Tetragonal CoPd2Zn from first principles

CoPd2Zn was modelled from CoNi2Zn (P4mm) by replacing Ni by Pd.

The geometry is from PBEsol (our DFT code, 420 eV cutoff) under symmetry constraints. Single-point runs followed with MVS (VASP). Values from the hybrid HSE06 (our DFT code) and the machine-learned potential MACE-MPA-0 follow a separate relaxation.

Computing times, on virtual CPUs of a shared AMD EPYC server
Method | k-points | One run
PBEsol (our DFT code) | 14×14×5 | 50 s on 1 CPU
MVS (VASP) | 14×14×5 | not given
HSE06 (our DFT code) | 11×11×4 | 62 s on 6 CPUs
MACE-MPA-0 | n/a | under 1 s on 1 CPU
PBEsol+DMFT (w2dynamics) | 22×22×8 | not given
One run is the wall time to compute the 4-atom cell from scratch, at fixed geometry with those k-points, plus any analysis of its bands, orbitals and charges, which differs between methods. DMFT's k-points and times are for primitive cells, which can have fewer atoms, and one run covers its bands and all the iterations of its loop.

The Fermi velocity is from interpolated bands, which at times puts it 10 to 20% too low. HSE06 tends to make a metal's bands too wide and its moments too large, so a GGA is often nearer to measurement. MVS is the meta-GGA “made very simple”, a forerunner of SCAN. The density of states is a broadened average over interpolated bands, and can be 20% or more from the value at the Fermi level itself. The spins were started parallel, and another order may lie lower.

data_CoPd2Zn
_symmetry_space_group_name_H-M 'P4mm'
_symmetry_Int_Tables_number 99
_cell_length_a 2.742
_cell_length_b 2.742
_cell_length_c 7.004
_cell_angle_alpha 90
_cell_angle_beta 90
_cell_angle_gamma 90
loop_
_atom_site_label
_atom_site_fract_x
_atom_site_fract_y
_atom_site_fract_z
Co1 0 0 0.9802
Pd1 0 0 0.5019
Pd2 0.5 0.5 0.2152
Zn1 0.5 0.5 0.7484

Property | Method and value
Formation energy (eV/atom) | PBEsol gives −0.127, MACE-MPA-0 gives −0.135
Spin moment per atom (μB) | PBEsol gives 0.47, HSE06 gives 0.63, MVS gives 0.51
Volume per atom (Å³) | PBEsol gives 13.16, MACE-MPA-0 gives 13.92
Bulk modulus (GPa) | MACE-MPA-0 gives 149
Density of states at E_F (states/eV per atom) | PBEsol gives 0.79, HSE06 gives 0.33, MVS gives 0.64
Highest phonon at Γ (cm⁻¹) | PBEsol gives 256, MACE-MPA-0 gives 215
Mean Fermi velocity (10⁵ m/s) | PBEsol gives 3.1, MVS gives 3.6

It has no band gap in PBEsol, and the states at the Fermi level are mainly Co d and Pd d. It has none in HSE06 either. Dynamical mean-field theory (PBEsol+DMFT in w2dynamics; U = 7.3 eV and J = 0.88 eV on Co d; U = 5.1 eV and J = 0.7 eV on Pd d) describes the paramagnet at 600 K. Such results depend on U and J. The paramagnet is a metal whose quasiparticles are damped, so its mass enhancement is rough. It has a mass enhancement of 6.5 and unscreened d moments of up to 1.5 μB.

At 0 K, PBEsol finds no imaginary vibration at the zone centre, though MACE-MPA-0 finds it unstable, with imaginary vibration in a supercell of 16 atoms (down to 60i cm⁻¹).